Relaxed structures: CdHgSeTe

In CdHgSeTe, one Se atom in 7 was replaced by Br or Sb. All runs used one cell of 28 atoms, in which the atoms and the lattice relaxed.

Br substituting for Se in CdHgSeTe (R3m), 1 in 7, relaxed in PBEsol (VASP):
{"group": "R3", "cell": {"a": 11.986, "c": 21.771}, "sites": [["Br", "3a", 0, 0, 0.6592], ["Cd", "3a", 0, 0, 0.783], ["Cd", "9b", 0.0494, 0.2419, 0.4486], ["Cd", "9b", 0.1415, 0.7108, 0.7825], ["Hg", "3a", 0, 0, 0.2924], ["Hg", "9b", 0.0424, 0.2355, 0.957], ["Hg", "9b", 0.113, 0.7213, 0.2874], ["Se", "9b", 0.0426, 0.2351, 0.3273], ["Se", "9b", 0.1445, 0.7094, 0.6612], ["Te", "3a", 0, 0, 0.1618], ["Te", "9b", 0.0503, 0.239, 0.8267], ["Te", "9b", 0.1453, 0.7144, 0.1605]]}

Sb substituting for Se in CdHgSeTe (R3m), 1 in 7, spin-polarized, relaxed in PBEsol (VASP):
{"group": "R3", "cell": {"a": 11.887, "c": 21.834}, "sites": [["Cd", "3a", 0, 0, 0.7923], ["Cd", "9b", 0.0467, 0.2342, 0.4466], ["Cd", "9b", 0.144, 0.7158, 0.7784], ["Hg", "3a", 0, 0, 0.2879], ["Hg", "9b", 0.0429, 0.239, 0.9588], ["Hg", "9b", 0.1443, 0.7139, 0.2913], ["Sb", "3a", 0, 0, 0.6648], ["Se", "9b", 0.047, 0.2348, 0.3262], ["Se", "9b", 0.1413, 0.7093, 0.6582], ["Te", "3a", 0, 0, 0.1591], ["Te", "9b", 0.0468, 0.2427, 0.8287], ["Te", "9b", 0.1402, 0.7146, 0.1604]]}
